Relaxed structures: Cd5ZnS5Se

Hydrostatic pressure was applied to Cd5ZnS5Se. The atoms and the lattice relaxed at each pressure.

Cd5ZnS5Se (P3m1), at 0.5 GPa, relaxed in PBE:
{"group": "P3m1", "cell": {"a": 4.148, "c": 20.455}, "sites": [["Cd", "1a", 0, 0, 0.1637], ["Cd", "1a", 0, 0, 0.4992], ["Cd", "1c", "2/3", "1/3", 0.3314], ["Cd", "1c", "2/3", "1/3", 0.6665], ["Cd", "1c", "2/3", "1/3", 0.9957], ["S", "1a", 0, 0, 0.0388], ["S", "1a", 0, 0, 0.3742], ["S", "1c", "2/3", "1/3", 0.2065], ["S", "1c", "2/3", "1/3", 0.542], ["S", "1c", "2/3", "1/3", 0.8704], ["Se", "1a", 0, 0, 0.7182], ["Zn", "1a", 0, 0, 0.8393]]}

Cd5ZnS5Se (P3m1), at 1 GPa, relaxed in PBE:
{"group": "P3m1", "cell": {"a": 4.134, "c": 20.404}, "sites": [["Cd", "1a", 0, 0, 0.1636], ["Cd", "1a", 0, 0, 0.4991], ["Cd", "1c", "2/3", "1/3", 0.3314], ["Cd", "1c", "2/3", "1/3", 0.6665], ["Cd", "1c", "2/3", "1/3", 0.9956], ["S", "1a", 0, 0, 0.0388], ["S", "1a", 0, 0, 0.3743], ["S", "1c", "2/3", "1/3", 0.2065], ["S", "1c", "2/3", "1/3", 0.542], ["S", "1c", "2/3", "1/3", 0.8703], ["Se", "1a", 0, 0, 0.7184], ["Zn", "1a", 0, 0, 0.8394]]}

Cd5ZnS5Se (P3m1), at 1.5 GPa, relaxed in PBE:
{"group": "P3m1", "cell": {"a": 4.122, "c": 20.355}, "sites": [["Cd", "1a", 0, 0, 0.1636], ["Cd", "1a", 0, 0, 0.4991], ["Cd", "1c", "2/3", "1/3", 0.3313], ["Cd", "1c", "2/3", "1/3", 0.6664], ["Cd", "1c", "2/3", "1/3", 0.9955], ["S", "1a", 0, 0, 0.0388], ["S", "1a", 0, 0, 0.3743], ["S", "1c", "2/3", "1/3", 0.2065], ["S", "1c", "2/3", "1/3", 0.5421], ["S", "1c", "2/3", "1/3", 0.8703], ["Se", "1a", 0, 0, 0.7185], ["Zn", "1a", 0, 0, 0.8396]]}
